Relaxed structures: MoNi2

In MoNi2, every Mo atom was replaced by V, Nb or W. Each began in the structure of MoNi2, and the atoms and the lattice relaxed within its symmetry.

MoNi2 (Immm), relaxed in GAM (VASP):
{"group": "Immm", "cell": {"a": 2.622, "b": 3.644, "c": 7.751}, "sites": [["Mo", "2a", 0, 0, 0], ["Ni", "4i", 0, 0, 0.3301]]}

MoNi2 (Immm), relaxed in vdW-DF-C09 (SIESTA):
{"group": "Immm", "cell": {"a": 2.596, "b": 3.62, "c": 7.638}, "sites": [["Mo", "2a", 0, 0, 0], ["Ni", "4i", 0, 0, 0.3308]]}

VNi2 (Immm), relaxed in GAM (VASP):
{"group": "Immm", "cell": {"a": 2.554, "b": 3.543, "c": 7.638}, "sites": [["Ni", "4i", 0, 0, 0.3321], ["V", "2a", 0, 0, 0]]}

VNi2 (Immm), relaxed in vdW-DF-C09 (SIESTA):
{"group": "Immm", "cell": {"a": 2.496, "b": 3.522, "c": 7.503}, "sites": [["Ni", "4i", 0, 0, 0.332], ["V", "2a", 0, 0, 0]]}

NbNi2 (Immm), relaxed in GAM (VASP):
{"group": "Immm", "cell": {"a": 2.829, "b": 3.485, "c": 8.052}, "sites": [["Nb", "2a", 0, 0, 0], ["Ni", "4i", 0, 0, 0.3284]]}

NbNi2 (Immm), relaxed in vdW-DF-C09 (SIESTA):
{"group": "Immm", "cell": {"a": 2.726, "b": 3.553, "c": 7.849}, "sites": [["Nb", "2a", 0, 0, 0], ["Ni", "4i", 0, 0, 0.3283]]}

WNi2 (Immm), relaxed in GAM (VASP):
{"group": "Immm", "cell": {"a": 2.666, "b": 3.573, "c": 7.776}, "sites": [["Ni", "4i", 0, 0, 0.3299], ["W", "2a", 0, 0, 0]]}

WNi2 (Immm), relaxed in vdW-DF-C09 (SIESTA):
{"group": "Immm", "cell": {"a": 2.632, "b": 3.601, "c": 7.654}, "sites": [["Ni", "4i", 0, 0, 0.3308], ["W", "2a", 0, 0, 0]]}

VNi2 (Immm), held on the lattice of MoNi2, relaxed in r2SCAN (our DFT code):
{"group": "Immm", "cell": {"a": 2.592, "b": 3.641, "c": 7.637}, "sites": [["Ni", "4i", 0, 0, 0.3317], ["V", "2a", 0, 0, 0]]}

VNi2 (Immm), held on the lattice of MoNi2, relaxed in PBEsol (our DFT code):
{"group": "Immm", "cell": {"a": 2.583, "b": 3.625, "c": 7.613}, "sites": [["Ni", "4i", 0, 0, 0.3321], ["V", "2a", 0, 0, 0]]}

VNi2 (Immm), held on the lattice of MoNi2, relaxed in GAM (VASP):
{"group": "Immm", "cell": {"a": 2.622, "b": 3.644, "c": 7.751}, "sites": [["Ni", "4i", 0, 0, 0.3322], ["V", "2a", 0, 0, 0]]}

VNi2 (Immm), held on the lattice of MoNi2, relaxed in r2SCAN+rVV10 (our DFT code):
{"group": "Immm", "cell": {"a": 2.585, "b": 3.63, "c": 7.616}, "sites": [["Ni", "4i", 0, 0, 0.3316], ["V", "2a", 0, 0, 0]]}

VNi2 (Immm), held on the lattice of MoNi2, relaxed in vdW-DF-C09 (SIESTA):
{"group": "Immm", "cell": {"a": 2.596, "b": 3.62, "c": 7.638}, "sites": [["Ni", "4i", 0, 0, 0.3323], ["V", "2a", 0, 0, 0]]}
